Orthorhombic TiPdAg2 from first principles

TiPdAg2 was modelled from TiPdAu2 (Pmmn) by replacing Au by Ag.

We optimised the atoms and lattice with plane-wave r2SCAN in our DFT code, keeping the symmetry. We then ran the hybrid HSE06 (our DFT code) on the result. For comparison we relaxed it with PBEsol (our DFT code).

Computing times, on virtual CPUs of a shared AMD EPYC server
Method | k-points | One run
r2SCAN (our DFT code) | 8×7×8 | 2 min on 1 CPU
PBEsol (our DFT code) | 8×7×8 | 66 s on 1 CPU
SCAN (VASP) | 8×7×8 | not given
mBEEF (VASP) | 8×7×8 | not given
HSE06 (our DFT code) | 7×6×7 | 1.9 min on 8 CPUs
One run is the wall time to compute the 8-atom cell from scratch, at fixed geometry with those k-points, plus any analysis of its bands, orbitals and charges, which differs between methods.

The resistivity is only the part that phonons cause in a perfect, ordered crystal, by the Boltzmann equation with harmonic phonons and no thermal expansion. In tests, half of 74 compounds measured 1.1 to 2 times r2SCAN's value, or 1.2 to 2.1 times PBEsol's, in part from their defects. A quarter measured more, carbides often several times as much, and a few about a third less than was computed. The mean over directions is the inverse of the mean conductivity, and is near a polycrystal's value. HSE06 tends to make a metal's bands too wide and its moments too large, so a GGA is often nearer to measurement. The density of states is a broadened average over interpolated bands, and can be 20% or more from the value at the Fermi level itself.

The crystal is orthorhombic (Pmmn). Its primitive cell in fractional coordinates:
a, b, c = 4.694, 5.412, 5.077 Å; α, β, γ = 90°, 90°, 90°
Ti 0.5 0.5 0.129
Ti 0 0 0.871
Pd 0.5 0 0.1357
Pd 0 0.5 0.8643
Ag 0.5 0.751 0.6446
Ag 0 0.749 0.3554
Ag 0.5 0.249 0.6446
Ag 0 0.251 0.3554

Property | Method and value
Formation energy (eV/atom) | r2SCAN gives −0.184, PBEsol gives −0.226
Volume per atom (Å³) | r2SCAN gives 16.12, PBEsol gives 15.70
Resistivity from phonons at 300 K (mean over directions), in μΩ cm | r2SCAN gives 31.8, PBEsol gives 26.5
Bulk modulus (GPa) | PBEsol gives 151
Density of states at E_F (states/eV per atom) | r2SCAN gives 0.65, HSE06 gives 0.53, PBEsol gives 0.65
Shear modulus (GPa) | PBEsol gives 50

It has no band gap in r2SCAN. It has none in HSE06 either.

At 0 K, r2SCAN finds no imaginary vibration in a supercell of 96 atoms.